Relaxed structures: Fe2Co4CGe2

Films of Fe2Co4CGe2 with (101) faces were cut to different thicknesses. Each has the bulk's composition, and bare surfaces. Indices refer to the conventional cell of the ordered crystal (I4/mmm). On the cubic axes of the simpler crystal in which Fe and Co aren't told apart, (101) is of the type {111}. The in-plane lattice was held at the bulk's, and all atoms relaxed.

The (101) surface of Fe2Co4CGe2 (I4/mmm), 4.1 Å film, spin-polarized, relaxed in PBEsol:
9
Lattice="5.083 -0.0002 0 -2.4951 4.3751 0 0 0 15.1359" pbc="T T F"
Fe 3.603 2.055 6.222
Ge 2.322 4.223 6.189
Co 0.886 2.007 6.817
Co -0.316 4.116 6.817
C 2.495 1.423 7.568
Co 4.104 0.838 8.319
Co 2.811 3.105 8.319
Fe 1.386 0.791 8.914
Ge 0.173 2.998 8.947

The (101) surface of Fe2Co4CGe2 (I4/mmm), 8.3 Å film, spin-polarized, relaxed in PBEsol:
18
Lattice="5.083 -0.0002 0 -2.4951 4.3751 0 0 0 19.2732" pbc="T T F"
Fe 3.703 2.112 6.335
Ge 2.412 4.275 6.364
Co 1.011 2.093 6.63
Co -0.179 4.18 6.63
C 2.455 1.4 7.53
Co 3.847 0.705 8.545
Co 2.565 2.952 8.545
Ge -0.08 2.853 8.646
Fe 1.229 0.701 8.742
Fe 1.172 3.568 10.531
Ge 2.482 1.415 10.628
Co -0.164 1.317 10.728
Co -1.445 3.564 10.728
C -0.053 2.869 11.743
Co 2.581 0.089 12.643
Co 1.39 2.176 12.643
Fe 3.781 2.157 12.938
Ge 2.577 4.369 12.909

The (101) surface of Fe2Co4CGe2 (I4/mmm), 12.4 Å film, spin-polarized, relaxed in PBEsol (doubtful):
27
Lattice="5.083 -0.0002 0 -2.4951 4.3751 0 0 0 23.4104" pbc="T T F"
Fe 3.742 2.134 6.404
Ge 2.455 4.299 6.378
Co 1.051 2.129 6.61
Co -0.127 4.195 6.61
C 2.453 1.399 7.53
Co 3.817 0.685 8.575
Ge -0.06 2.865 8.645
Co 2.533 2.936 8.575
Fe 1.2 0.684 8.682
Fe 1.19 3.578 10.596
Co -0.131 1.329 10.665
Ge 2.456 1.401 10.663
Co -1.418 3.586 10.665
C -0.093 2.846 11.705
Co 1.231 2.106 12.746
Ge 2.44 4.291 12.747
Co -0.056 4.363 12.746
Fe 3.706 2.114 12.814
Fe 1.109 0.632 14.728
Co 3.575 0.632 14.835
Ge -0.126 2.827 14.765
Co 2.364 2.755 14.835
C 2.444 4.293 15.881
Co -0.059 1.496 16.801
Co -1.237 3.562 16.801
Ge 2.442 1.392 17.033
Fe 1.154 3.557 17.007

The (101) surface of Fe2Co4CGe2 (I4/mmm), 16.5 Å film, spin-polarized, relaxed in PBEsol:
36
Lattice="5.083 -0.0002 0 -2.4951 4.3751 0 0 0 27.5477" pbc="T T F"
Fe 3.743 2.135 6.4
Ge 2.452 4.297 6.381
Co 1.051 2.127 6.609
Co -0.129 4.197 6.609
C 2.455 1.4 7.529
Co 3.816 0.684 8.577
Ge -0.061 2.864 8.645
Co 2.532 2.936 8.577
Fe 1.202 0.686 8.685
Fe 1.185 3.575 10.591
Co -0.136 1.326 10.663
Ge 2.455 1.4 10.671
Co -1.423 3.583 10.663
C -0.096 2.844 11.704
Co 1.228 2.103 12.742
Ge 2.442 4.292 12.736
Co -0.059 4.361 12.742
Fe 3.706 2.113 12.814
Fe 1.097 0.626 14.734
Co 3.575 0.636 14.806
Ge -0.134 2.822 14.812
Co 2.368 2.753 14.806
C 2.404 4.27 15.844
Ge 2.348 1.339 16.877
Co -0.143 1.414 16.884
Co -1.351 3.532 16.884
Fe 1.123 3.54 16.957
Fe 3.601 2.054 18.862
Ge 2.369 4.25 18.902
Co 0.987 2.055 18.971
Co -0.224 4.179 18.971
C 2.348 1.339 20.019
Co 3.752 0.612 20.939
Co 2.438 2.917 20.939
Fe 1.06 0.605 21.148
Ge -0.143 2.817 21.166
